Relaxed structures: MgTiO3

One point defect at a time was put into MgTiO3: O vacancy (3-fold site); O vacancy (5-fold site); Ti vacancy. The perfect cell has 30 atoms. Its lattice was held, and the atoms relaxed.

MgTiO3 (C2/m), relaxed in r2SCAN (VASP):
{"group": "C2/m", "cell": {"a": 11.168, "b": 2.948, "c": 6.554, "beta": 104.7}, "sites": [["Mg", "4i", 0.1397, 0, 0.8298], ["O", "4i", 0.0187, 0.5, 0.7901], ["O", "4i", 0.1539, 0, 0.5201], ["O", "4i", 0.2032, 0, 0.1534], ["Ti", "4i", 0.1417, 0.5, 0.3231]]}

A neutral O vacancy (3-fold site) in MgTiO3 (C2/m), 30-atom cell, spin-polarized, relaxed in r2SCAN (VASP):
29
Lattice="-1.4314 0 6.396 -5.5802 -4.4223 0.2034 5.5802 -4.4223 -0.2034" pbc="T T T"
O 2.048 -5.893 0.891
O 2.038 -2.948 0.906
Mg 3.792 -4.412 0.958
O -3.533 -4.426 1.095
Mg -1.786 -2.948 1.142
O -0.456 -7.37 1.21
Mg -1.788 -5.907 1.162
O -0.505 -4.426 1.35
O -0.505 -1.47 1.35
Ti 1.145 -7.37 1.992
Ti 1.124 -4.424 2.009
Ti 1.124 -1.472 2.009
O 3.182 -4.396 2.923
O -2.398 -5.923 3.127
O -2.402 -2.948 3.083
O 0.96 -5.915 3.278
O 0.955 -2.948 3.287
O -4.621 -4.404 3.481
Ti -2.688 -7.37 4.399
Ti -2.544 -4.406 4.377
Ti -2.544 -1.49 4.377
O -0.913 -4.473 5.069
O -0.913 -1.423 5.069
Mg 0.467 -5.838 5.266
O 2.075 -4.409 5.309
Mg 0.306 -2.948 5.283
O -3.505 -5.909 5.512
Mg -5.113 -4.481 5.469
O -3.536 -2.948 5.509

A neutral O vacancy (3-fold site) in MgTiO3 (C2/m), 30-atom cell, spin-polarized, relaxed in PBEsol (Quantum ESPRESSO):
29
Lattice="-1.4198 0 6.4053 -5.5826 -4.4073 0.1931 5.5826 -4.4073 -0.1931" pbc="T T T"
O 2.074 -5.877 0.9
O 2.073 -2.938 0.919
Mg 3.813 -4.399 0.967
O -3.509 -4.406 1.094
Mg -1.776 -2.938 1.127
O -0.431 -7.345 1.192
Mg -1.769 -5.885 1.161
O -0.48 -4.407 1.352
O -0.48 -1.47 1.352
Ti 1.156 -7.345 1.999
Ti 1.15 -4.419 2.005
Ti 1.15 -1.457 2.005
O 3.19 -4.391 2.941
O -2.393 -5.893 3.135
O -2.377 -2.938 3.102
O 0.974 -5.903 3.294
O 0.982 -2.938 3.33
O -4.609 -4.381 3.487
Ti 2.74 -2.938 4.187
Ti -2.548 -4.404 4.353
Ti -2.548 -1.472 4.353
O -0.931 -4.481 5.073
O -0.931 -1.396 5.073
Mg 0.476 -5.83 5.28
O 2.086 -4.415 5.323
Mg 0.242 -2.938 5.344
O -3.497 -5.869 5.516
Mg -5.107 -4.454 5.473
O -3.504 -2.938 5.492

A neutral O vacancy (5-fold site) in MgTiO3 (C2/m), 30-atom cell, relaxed in r2SCAN (VASP):
29
Lattice="-1.4314 0 6.396 -5.5802 -4.4223 0.2034 5.5802 -4.4223 -0.2034" pbc="T T T"
O 2.047 -5.886 0.903
Mg 3.783 -4.422 0.938
O 2.047 -2.959 0.903
Mg -1.776 -5.932 1.149
Mg -1.776 -2.912 1.149
O -0.503 -7.387 1.32
O -0.503 -1.458 1.32
O -0.526 -4.422 1.366
Ti 1.12 -4.422 2.006
Ti 1.096 -7.318 2.053
Ti 1.096 -1.526 2.053
O 3.182 -4.422 2.926
O -2.42 -5.886 3.118
O -2.42 -2.958 3.118
O 0.98 -5.861 3.299
O 0.98 -2.984 3.299
O -4.587 -4.422 3.408
Ti -2.557 -7.371 4.381
Ti -2.543 -4.422 4.391
Ti -2.557 -1.473 4.381
O -0.915 -7.371 5.021
O -0.915 -1.473 5.021
O -0.921 -4.422 5.062
Mg 0.367 -5.896 5.273
O 2.115 -4.422 5.301
Mg 0.367 -2.949 5.273
Mg -5.205 -4.422 5.393
O -3.503 -5.875 5.503
O -3.503 -2.969 5.503

A neutral O vacancy (5-fold site) in MgTiO3 (C2/m), 30-atom cell, relaxed in PBEsol (Quantum ESPRESSO):
29
Lattice="-1.4198 0 6.4053 -5.5826 -4.4073 0.1931 5.5826 -4.4073 -0.1931" pbc="T T T"
O 2.061 -5.864 0.917
Mg 3.806 -4.407 0.94
O 2.061 -2.951 0.917
Mg -1.77 -5.909 1.141
Mg -1.77 -2.905 1.141
O -0.472 -7.357 1.323
O -0.472 -1.458 1.323
O -0.501 -4.407 1.361
Ti 1.139 -4.407 2.003
Ti 1.109 -7.277 2.086
Ti 1.109 -1.538 2.086
O 3.187 -4.407 2.937
O -2.426 -5.861 3.117
O -2.426 -2.954 3.117
O 0.978 -5.837 3.303
O 0.978 -2.978 3.303
O -4.58 -4.407 3.394
Ti -2.558 -7.346 4.374
Ti -2.543 -4.407 4.398
Ti -2.558 -1.469 4.374
O -0.925 -7.346 5.022
O -0.925 -1.468 5.022
O -0.927 -4.407 5.071
Mg 0.371 -5.877 5.295
O 2.12 -4.407 5.306
Mg 0.371 -2.937 5.295
Mg -5.204 -4.407 5.412
O -3.503 -5.856 5.498
O -3.503 -2.959 5.498

A neutral Ti vacancy in MgTiO3 (C2/m), 30-atom cell, spin-polarized, relaxed in r2SCAN (VASP):
29
Lattice="-1.4314 0 6.396 -5.5802 -4.4223 0.2034 5.5802 -4.4223 -0.2034" pbc="T T T"
O 2.087 -5.887 0.949
O 2.087 -2.958 0.949
Mg -1.771 -5.897 1.032
Mg 3.787 -4.422 0.995
Mg -1.771 -2.948 1.032
O -3.484 -4.422 1.057
O -0.454 -4.422 1.174
O -0.496 -7.366 1.278
O -0.496 -1.478 1.278
Ti 1.122 -7.399 1.982
Ti 1.122 -1.445 1.982
Ti 1.194 -4.422 2.151
O -2.464 -6.131 2.952
O 3.075 -4.422 2.958
O -2.464 -2.713 2.952
O 0.815 -5.867 3.25
O 0.815 -2.977 3.25
O -4.662 -4.422 3.354
Ti -2.549 -7.344 4.522
Ti -2.549 -1.5 4.522
O -0.881 -7.41 5.044
O -0.881 -1.434 5.044
Mg 0.388 -5.956 5.282
Mg -4.97 -4.422 5.331
O 2.078 -4.422 5.319
Mg 0.388 -2.888 5.282
O -3.554 -6.077 5.485
O -3.554 -2.767 5.485
O -0.867 -4.422 5.668

A neutral Ti vacancy in MgTiO3 (C2/m), 30-atom cell, spin-polarized, relaxed in PBEsol (Quantum ESPRESSO):
29
Lattice="-1.4198 0 6.4053 -5.5826 -4.4073 0.1931 5.5826 -4.4073 -0.1931" pbc="T T T"
O 2.098 -5.846 0.958
Mg 3.81 -4.407 0.971
O 2.098 -2.969 0.958
Mg -1.747 -5.885 1.05
O -3.479 -4.407 1.093
Mg -1.747 -2.929 1.05
O -0.431 -7.345 1.245
O -0.448 -4.407 1.207
O -0.431 -1.469 1.245
Ti 1.177 -7.378 2.027
Ti 1.177 -1.436 2.027
Ti 1.171 -4.407 2.111
O -2.472 -6.145 2.941
O -2.472 -2.669 2.941
O 3.085 -4.407 2.961
O 0.828 -5.857 3.245
O 0.828 -2.958 3.245
O -4.71 -4.407 3.373
Ti -2.568 -7.29 4.467
Ti -2.568 -1.525 4.467
O -0.902 -7.378 5.057
O -0.902 -1.437 5.057
Mg 0.382 -5.914 5.29
O 2.071 -4.407 5.296
Mg 0.382 -2.901 5.29
Mg -4.983 -4.407 5.373
O -3.575 -6.065 5.503
O -3.575 -2.75 5.503
O -0.844 -4.407 5.74
